Relaxed structures: Pt5Al3

Biaxial strain was applied to Pt5Al3 in the (001) plane. Positive strain is tensile. The atoms and the rest of the lattice relaxed, so that the only stress is the imposed one.

Pt5Al3 (Pbam), -2.4% biaxial strain in the (001) plane, relaxed in PBEsol (VASP):
{"group": "Pbam", "cell": {"a": 5.28, "b": 10.501, "c": 4.068}, "sites": [["Al", "2a", 0, 0, 0], ["Al", "4h", 0.1845, 0.6408, 0.5], ["Pt", "2c", 0, 0.5, 0], ["Pt", "4g", 0.0712, 0.2328, 0], ["Pt", "4h", 0.2038, 0.8934, 0.5]]}

Pt5Al3 (Pbam), -1.2% biaxial strain in the (001) plane, relaxed in PBEsol (VASP):
{"group": "Pbam", "cell": {"a": 5.345, "b": 10.63, "c": 4.009}, "sites": [["Al", "2a", 0, 0, 0], ["Al", "4h", 0.1859, 0.6401, 0.5], ["Pt", "2c", 0, 0.5, 0], ["Pt", "4g", 0.0669, 0.2333, 0], ["Pt", "4h", 0.2068, 0.8927, 0.5]]}

Pt5Al3 (Pbam), +1.2% biaxial strain in the (001) plane, relaxed in PBEsol (VASP):
{"group": "Pbam", "cell": {"a": 5.475, "b": 10.889, "c": 3.9}, "sites": [["Al", "2a", 0, 0, 0], ["Al", "4h", 0.1856, 0.6392, 0.5], ["Pt", "2c", 0, 0.5, 0], ["Pt", "4g", 0.0628, 0.2335, 0], ["Pt", "4h", 0.2105, 0.8916, 0.5]]}

Pt5Al3 (Pbam), +2.4% biaxial strain in the (001) plane, relaxed in PBEsol (VASP):
{"group": "Pbam", "cell": {"a": 5.54, "b": 11.018, "c": 3.846}, "sites": [["Al", "2a", 0, 0, 0], ["Al", "4h", 0.1843, 0.639, 0.5], ["Pt", "2c", 0, 0.5, 0], ["Pt", "4g", 0.062, 0.2334, 0], ["Pt", "4h", 0.2118, 0.8912, 0.5]]}

Pt5Al3 (Pbam), +2.4% biaxial strain in the (001) plane, other dimensions held, relaxed in PBEsol (VASP):
{"group": "Pbam", "cell": {"a": 5.54, "b": 11.018, "c": 3.954}, "sites": [["Al", "2a", 0, 0, 0], ["Al", "4h", 0.1825, 0.6403, 0.5], ["Pt", "2c", 0, 0.5, 0], ["Pt", "4g", 0.0634, 0.2322, 0], ["Pt", "4h", 0.2117, 0.8917, 0.5]]}
